Relaxed structures: BaSrScNbO6

Biaxial strain was applied to BaSrScNbO6 in the (001) plane. Positive strain is tensile. Indices refer to the conventional cell of the ordered crystal (Cm). The atoms and the rest of the lattice relaxed, so that the only stress is the imposed one.

BaSrScNbO6 (Cm), relaxed in r2SCAN+D3(BJ)-ATM:
{"group": "Cm", "cell": {"a": 9.959, "b": 5.758, "c": 5.769, "beta": 125.36}, "sites": [["Ba", "2a", 0.25, 0, 0.7502], ["Nb", "2a", 0, 0.5, 0.5003], ["O", "2a", 0.2431, 0.5, 0.7929], ["O", "2a", 0.2566, 0, 0.2268], ["O", "4b", 0.0209, 0.2621, 0.2714], ["O", "4b", 0.4795, 0.2496, 0.7162], ["Sc", "2a", 0.4997, 0.5, 0.0003], ["Sr", "2a", 0.2499, 0.5, 0.2543]]}

BaSrScNbO6 (Cm), -0.5% biaxial strain in the (001) plane, relaxed in r2SCAN:
{"group": "Cm", "cell": {"a": 9.931, "b": 5.742, "c": 5.785, "beta": 125.13}, "sites": [["Ba", "2a", 0.2501, 0.5, 0.2495], ["Nb", "2a", 0.5, 0, 0.4997], ["O", "2a", 0.2433, 0.5, 0.7736], ["O", "2a", 0.2571, 0, 0.2073], ["O", "4b", 0.0212, 0.2501, 0.2848], ["O", "4b", 0.4788, 0.2383, 0.728], ["Sc", "2a", 0.0003, 0, 0.9995], ["Sr", "2a", 0.2492, 0, 0.7448]]}

BaSrScNbO6 (Cm), -0.5% biaxial strain in the (001) plane, relaxed in PBEsol:
{"group": "Cm", "cell": {"a": 9.869, "b": 5.708, "c": 5.757, "beta": 125.16}, "sites": [["Ba", "2a", 0.2498, 0, 0.7503], ["Nb", "2a", 0, 0.5, 0.5005], ["O", "2a", 0.2431, 0.5, 0.801], ["O", "2a", 0.2564, 0, 0.2198], ["O", "4b", 0.0252, 0.2619, 0.2748], ["O", "4b", 0.4749, 0.2512, 0.7106], ["Sc", "2a", 0.4996, 0.5, 0.0006], ["Sr", "2a", 0.2508, 0.5, 0.2569]]}

BaSrScNbO6 (Cm), +0.5% biaxial strain in the (001) plane, relaxed in r2SCAN:
{"group": "Cm", "cell": {"a": 9.964, "b": 5.8, "c": 5.777, "beta": 125.03}, "sites": [["Ba", "2a", 0.25, 0, 0.7501], ["Nb", "2a", 0.5, 0, 0.4997], ["O", "2a", 0.2431, 0.5, 0.6954], ["O", "2a", 0.2569, 0, 0.2852], ["O", "4b", 0.0198, 0.2626, 0.769], ["O", "4b", 0.4809, 0.2487, 0.2439], ["Sc", "2a", 0.4996, 0.5, 0.9991], ["Sr", "2a", 0.249, 0.5, 0.2446]]}

BaSrScNbO6 (Cm), +0.5% biaxial strain in the (001) plane, relaxed in PBEsol:
{"group": "Cm", "cell": {"a": 9.904, "b": 5.765, "c": 5.747, "beta": 125.08}, "sites": [["Ba", "2a", 0.25, 0, 0.7503], ["Nb", "2a", 0, 0.5, 0.4996], ["O", "2a", 0.2434, 0.5, 0.6873], ["O", "2a", 0.2565, 0, 0.2913], ["O", "4b", 0.024, 0.263, 0.7745], ["O", "4b", 0.4769, 0.2501, 0.2407], ["Sc", "2a", 0.4996, 0.5, 0.9987], ["Sr", "2a", 0.2489, 0.5, 0.2425]]}

BaSrScNbO6 (Cm), +1% biaxial strain in the (001) plane, relaxed in r2SCAN:
{"group": "Cm", "cell": {"a": 9.942, "b": 5.828, "c": 5.773, "beta": 124.65}, "sites": [["Ba", "2a", 0.25, 0, 0.7505], ["Nb", "2a", 0.5, 0, 0.4997], ["O", "2a", 0.2432, 0.5, 0.6966], ["O", "2a", 0.257, 0, 0.2845], ["O", "4b", 0.0191, 0.263, 0.7683], ["O", "4b", 0.482, 0.2481, 0.2447], ["Sc", "2a", 0.4996, 0.5, 0.9991], ["Sr", "2a", 0.248, 0.5, 0.2437]]}

BaSrScNbO6 (Cm), +1% biaxial strain in the (001) plane, relaxed in PBEsol:
{"group": "Cm", "cell": {"a": 9.88, "b": 5.794, "c": 5.743, "beta": 124.69}, "sites": [["Ba", "2a", 0.2501, 0, 0.7508], ["Nb", "2a", 0, 0.5, 0.4996], ["O", "2a", 0.2435, 0.5, 0.6882], ["O", "2a", 0.2566, 0, 0.2905], ["O", "4b", 0.0234, 0.2635, 0.7739], ["O", "4b", 0.4779, 0.2495, 0.2414], ["Sc", "2a", 0.4995, 0.5, 0.9988], ["Sr", "2a", 0.2478, 0.5, 0.2414]]}

BaSrScNbO6 (Cm), +1% biaxial strain in the (001) plane, relaxed in r2SCAN+D3(BJ)-ATM:
{"group": "Cm", "cell": {"a": 9.919, "b": 5.815, "c": 5.761, "beta": 124.66}, "sites": [["Ba", "2a", 0.25, 0, 0.7506], ["Nb", "2a", 0.5, 0, 0.4997], ["O", "2a", 0.2433, 0.5, 0.6958], ["O", "2a", 0.2568, 0, 0.2848], ["O", "4b", 0.0195, 0.263, 0.7689], ["O", "4b", 0.4816, 0.2484, 0.2443], ["Sc", "2a", 0.4996, 0.5, 0.9991], ["Sr", "2a", 0.2481, 0.5, 0.2437]]}

BaSrScNbO6 (Cm), +1% biaxial strain in the (001) plane, other dimensions held, relaxed in r2SCAN:
{"group": "Cm", "cell": {"a": 9.999, "b": 5.828, "c": 5.8, "beta": 124.96}, "sites": [["Ba", "2a", 0.25, 0, 0.7501], ["Nb", "2a", 0.5, 0, 0.4997], ["O", "2a", 0.2429, 0.5, 0.6977], ["O", "2a", 0.2571, 0, 0.2842], ["O", "4b", 0.0187, 0.2626, 0.7674], ["O", "4b", 0.4821, 0.248, 0.2449], ["Sc", "2a", 0.4997, 0.5, 0.9991], ["Sr", "2a", 0.2487, 0.5, 0.2447]]}

BaSrScNbO6 (Cm), +1% biaxial strain in the (001) plane, other dimensions held, relaxed in PBEsol:
{"group": "Cm", "cell": {"a": 9.94, "b": 5.794, "c": 5.772, "beta": 125.02}, "sites": [["Ba", "2a", 0.25, 0, 0.7503], ["Nb", "2a", 0, 0.5, 0.4996], ["O", "2a", 0.2431, 0.5, 0.6889], ["O", "2a", 0.2567, 0, 0.2905], ["O", "4b", 0.0231, 0.2631, 0.7731], ["O", "4b", 0.4778, 0.2495, 0.2415], ["Sc", "2a", 0.4996, 0.5, 0.9988], ["Sr", "2a", 0.2487, 0.5, 0.2424]]}
